Relaxed structures: Au2AgZn

In Au2AgZn, every Au atom was replaced by Cu, Cd or In. Each began in the structure of Au2AgZn, and the atoms and the lattice relaxed within its symmetry.

Au2AgZn (Pm), relaxed in BEEF-vdW (VASP):
{"group": "Pm", "cell": {"a": 2.963, "b": 4.451, "c": 5.557, "beta": 103.17}, "sites": [["Ag", "1a", 0.8971, 0, 0.0125], ["Au", "1a", 0.2044, 0, 0.5427], ["Au", "1b", 0.4942, 0.5, 0.2231], ["Zn", "1b", 0.7978, 0.5, 0.7248]]}

Au2AgZn (Pm), relaxed in r2SCAN (our DFT code):
{"group": "Pm", "cell": {"a": 2.899, "b": 4.349, "c": 5.425, "beta": 102.73}, "sites": [["Ag", "1a", 0.893, 0, 0.0131], ["Au", "1a", 0.2109, 0, 0.5443], ["Au", "1b", 0.4868, 0.5, 0.2226], ["Zn", "1b", 0.8029, 0.5, 0.7232]]}

Au2AgZn (Pm), relaxed in HSE06 (our DFT code):
{"group": "Pm", "cell": {"a": 2.926, "b": 4.323, "c": 5.468, "beta": 102.05}, "sites": [["Ag", "1a", 0.8962, 0, 0.0118], ["Au", "1a", 0.2073, 0, 0.5404], ["Au", "1b", 0.4932, 0.5, 0.2267], ["Zn", "1b", 0.7968, 0.5, 0.7243]]}

Au2AgZn (Pm), relaxed in LDA (SIESTA):
{"group": "Pm", "cell": {"a": 2.809, "b": 4.336, "c": 5.29, "beta": 101.95}, "sites": [["Ag", "1a", 0.8503, 0, 0.0087], ["Au", "1a", 0.2114, 0, 0.5339], ["Au", "1b", 0.4686, 0.5, 0.2285], ["Zn", "1b", 0.8632, 0.5, 0.732]]}

Cu2AgZn (Pm), relaxed in BEEF-vdW (VASP):
{"group": "Pm", "cell": {"a": 2.796, "b": 4.438, "c": 4.684, "beta": 90.15}, "sites": [["Ag", "1a", 0.0263, 0, 0.0474], ["Cu", "1a", 0.5264, 0, 0.5451], ["Cu", "1b", 0.528, 0.5, 0.2177], ["Zn", "1b", 0.0289, 0.5, 0.6928]]}

Cu2AgZn (Pm), relaxed in r2SCAN (our DFT code):
{"group": "Pm", "cell": {"a": 2.731, "b": 4.333, "c": 4.56, "beta": 90.41}, "sites": [["Ag", "1a", 0.0249, 0, 0.0479], ["Cu", "1a", 0.5261, 0, 0.5457], ["Cu", "1b", 0.5279, 0.5, 0.2172], ["Zn", "1b", 0.0307, 0.5, 0.6924]]}

Cu2AgZn (Pm), relaxed in HSE06 (our DFT code):
{"group": "Pm", "cell": {"a": 2.771, "b": 4.373, "c": 4.636, "beta": 90.91}, "sites": [["Ag", "1a", 0.0224, 0, 0.046], ["Cu", "1a", 0.5244, 0, 0.5431], ["Cu", "1b", 0.5287, 0.5, 0.218], ["Zn", "1b", 0.0342, 0.5, 0.696]]}

Cu2AgZn (Pm), relaxed in LDA (SIESTA):
{"group": "Pm", "cell": {"a": 2.684, "b": 4.249, "c": 4.462, "beta": 90.43}, "sites": [["Ag", "1a", 0.0248, 0, 0.0493], ["Cu", "1a", 0.5259, 0, 0.5476], ["Cu", "1b", 0.528, 0.5, 0.2143], ["Zn", "1b", 0.0309, 0.5, 0.6919]]}

Cd2AgZn (Pm), relaxed in BEEF-vdW (VASP):
{"group": "Pm", "cell": {"a": 3.108, "b": 4.668, "c": 5.721, "beta": 102.85}, "sites": [["Ag", "1a", 0.9108, 0, 0.0089], ["Cd", "1a", 0.2076, 0, 0.5401], ["Cd", "1b", 0.4945, 0.5, 0.2161], ["Zn", "1b", 0.7807, 0.5, 0.7381]]}

Cd2AgZn (Pm), relaxed in r2SCAN (our DFT code):
{"group": "Pm", "cell": {"a": 2.984, "b": 4.552, "c": 5.594, "beta": 104.42}, "sites": [["Ag", "1a", 0.9094, 0, 0.0054], ["Cd", "1a", 0.1891, 0, 0.5378], ["Cd", "1b", 0.5106, 0.5, 0.2177], ["Zn", "1b", 0.7844, 0.5, 0.7422]]}

Cd2AgZn (Pm), relaxed in LDA (SIESTA):
{"group": "Pm", "cell": {"a": 2.892, "b": 4.449, "c": 5.416, "beta": 102.72}, "sites": [["Ag", "1a", 0.8948, 0, 0.0077], ["Cd", "1a", 0.21, 0, 0.5375], ["Cd", "1b", 0.4891, 0.5, 0.2179], ["Zn", "1b", 0.7996, 0.5, 0.74]]}

In2AgZn (Pm), relaxed in BEEF-vdW (VASP):
{"group": "Pm", "cell": {"a": 3.808, "b": 4.571, "c": 5.588, "beta": 109.06}, "sites": [["Ag", "1a", 0.9231, 0, 0.0246], ["In", "1a", 0.2, 0, 0.5752], ["In", "1b", 0.499, 0.5, 0.1806], ["Zn", "1b", 0.7714, 0.5, 0.7226]]}

In2AgZn (Pm), relaxed in r2SCAN (our DFT code):
{"group": "Pm", "cell": {"a": 3.795, "b": 4.35, "c": 5.396, "beta": 110.25}, "sites": [["Ag", "1a", 0.9245, 0, 0.027], ["In", "1a", 0.2019, 0, 0.5815], ["In", "1b", 0.498, 0.5, 0.1753], ["Zn", "1b", 0.7691, 0.5, 0.7193]]}

In2AgZn (Pm), relaxed in HSE06 (our DFT code):
{"group": "Pm", "cell": {"a": 3.727, "b": 4.423, "c": 5.492, "beta": 109.79}, "sites": [["Ag", "1a", 0.9234, 0, 0.025], ["In", "1a", 0.196, 0, 0.5747], ["In", "1b", 0.5039, 0.5, 0.1814], ["Zn", "1b", 0.7702, 0.5, 0.722]]}

In2AgZn (Pm), relaxed in LDA (SIESTA):
{"group": "Pm", "cell": {"a": 3.67, "b": 4.259, "c": 5.336, "beta": 109.6}, "sites": [["Ag", "1a", 0.9237, 0, 0.0257], ["In", "1a", 0.2016, 0, 0.5785], ["In", "1b", 0.498, 0.5, 0.1784], ["Zn", "1b", 0.7703, 0.5, 0.7205]]}

In2AgZn (Pm), held on the lattice of Au2AgZn, relaxed in PBEsol (our DFT code):
{"group": "Pm", "cell": {"a": 2.858, "b": 4.306, "c": 5.405, "beta": 103.27}, "sites": [["Ag", "1a", 0.9185, 0, 0.0178], ["In", "1a", 0.2016, 0, 0.5508], ["In", "1b", 0.4982, 0.5, 0.2067], ["Zn", "1b", 0.7752, 0.5, 0.7277]]}

In2AgZn (Pm), held on the lattice of Au2AgZn, relaxed in BEEF-vdW (VASP):
{"group": "Pm", "cell": {"a": 2.964, "b": 4.459, "c": 5.542, "beta": 102.97}, "sites": [["Ag", "1a", 0.9176, 0, 0.0177], ["In", "1a", 0.2045, 0, 0.5498], ["In", "1b", 0.4959, 0.5, 0.2074], ["Zn", "1b", 0.7755, 0.5, 0.7282]]}

In2AgZn (Pm), held on the lattice of Au2AgZn, relaxed in r2SCAN (our DFT code):
{"group": "Pm", "cell": {"a": 2.899, "b": 4.347, "c": 5.427, "beta": 102.73}, "sites": [["Ag", "1a", 0.9197, 0, 0.0188], ["In", "1a", 0.2086, 0, 0.5521], ["In", "1b", 0.4912, 0.5, 0.2053], ["Zn", "1b", 0.774, 0.5, 0.727]]}

In2AgZn (Pm), held on the lattice of Au2AgZn, relaxed in HSE06 (our DFT code):
{"group": "Pm", "cell": {"a": 2.926, "b": 4.313, "c": 5.482, "beta": 102.35}, "sites": [["Ag", "1a", 0.9213, 0, 0.0187], ["In", "1a", 0.2089, 0, 0.5509], ["In", "1b", 0.4905, 0.5, 0.2053], ["Zn", "1b", 0.7728, 0.5, 0.7282]]}

In2AgZn (Pm), held on the lattice of Au2AgZn, relaxed in LDA (SIESTA):
{"group": "Pm", "cell": {"a": 2.81, "b": 4.328, "c": 5.303, "beta": 102.24}, "sites": [["Ag", "1a", 0.9146, 0, 0.0176], ["In", "1a", 0.2165, 0, 0.5504], ["In", "1b", 0.4813, 0.5, 0.206], ["Zn", "1b", 0.7812, 0.5, 0.7291]]}
